Relaxed structures: TiVSnS6

Sheets with different numbers of (001) layers were taken from layered TiVSnS6, stacked as in the bulk. Indices refer to the conventional cell of the ordered crystal (Cm). Each sheet stands free in vacuum, and its atoms and in-plane lattice relaxed.

A sheet of TiVSnS6 (Cm), 1 layer, spin-polarized, relaxed in PBE+D3(BJ):
9
Lattice="3.4222 0 0 -1.7111 9.0481 0 0 0 15.8899" pbc="T T F"
S 1.711 0.876 6.446
S 0 4.187 6.533
S 1.711 6.947 6.515
Ti 1.711 8.947 7.83
Sn 1.711 3.024 7.978
V 0 6.21 7.967
S 1.711 5.205 9.339
S 0 8.037 9.338
S 0 1.809 9.409

A sheet of TiVSnS6 (Cm), 2 layers, spin-polarized, relaxed in PBE+D3(BJ):
18
Lattice="3.4158 0 0 -1.7079 9.056 0 0 0 21.3891" pbc="T T F"
S 1.708 0.846 6.408
S 0 4.214 6.494
S 1.708 6.952 6.502
Ti 1.708 8.947 7.824
Sn 1.708 3 7.884
V 0 6.226 7.977
S 0 1.824 9.347
S 1.708 5.193 9.293
S 0 8.046 9.33
S 1.708 0.859 12.032
S 1.708 6.957 12.005
S 0 4.174 12.062
V 0 6.175 13.419
Ti 1.708 8.906 13.398
Sn 1.708 3.005 13.549
S 1.708 5.198 14.845
S 0 7.972 14.87
S 0 1.78 14.965
